Relaxed structures: AlNbN2

One point defect at a time was put into AlNbN2: N vacancy; Nb vacancy. The perfect cell has 28 atoms. Its lattice was held, and the atoms relaxed.

A neutral N vacancy in AlNbN2 (R-3m), 28-atom cell, relaxed in LDA (VASP):
{"group": "R3", "cell": {"a": 7.602, "c": 15.503}, "sites": [["Al", "3a", 0, 0, 0.0008], ["Al", "9b", 0.0466, 0.8091, 0.6662], ["Al", "9b", 0.1352, 0.4198, 0.0012], ["N", "3a", 0, 0, 0.7385], ["N", "9b", 0.0459, 0.811, 0.4035], ["N", "9b", 0.0489, 0.8102, 0.9284], ["N", "9b", 0.1415, 0.4274, 0.261], ["N", "9b", 0.1439, 0.428, 0.7402], ["Nb", "3a", 0, 0, 0.5], ["Nb", "9b", 0.0469, 0.8042, 0.166], ["Nb", "9b", 0.146, 0.4289, 0.5]]}

A neutral Nb vacancy in AlNbN2 (R-3m), 28-atom cell, relaxed in LDA (VASP):
{"group": "R-3", "cell": {"a": 7.602, "c": 15.503}, "sites": [["Al", "3b", 0, 0, 0.5], ["Al", "18f", 0.0464, 0.8139, 0.1621], ["N", "6c", 0, 0, 0.2418], ["N", "18f", 0.0461, 0.8101, 0.4257], ["N", "18f", 0.0484, 0.8014, 0.9072], ["Nb", "18f", 0.0477, 0.802, 0.6672]]}
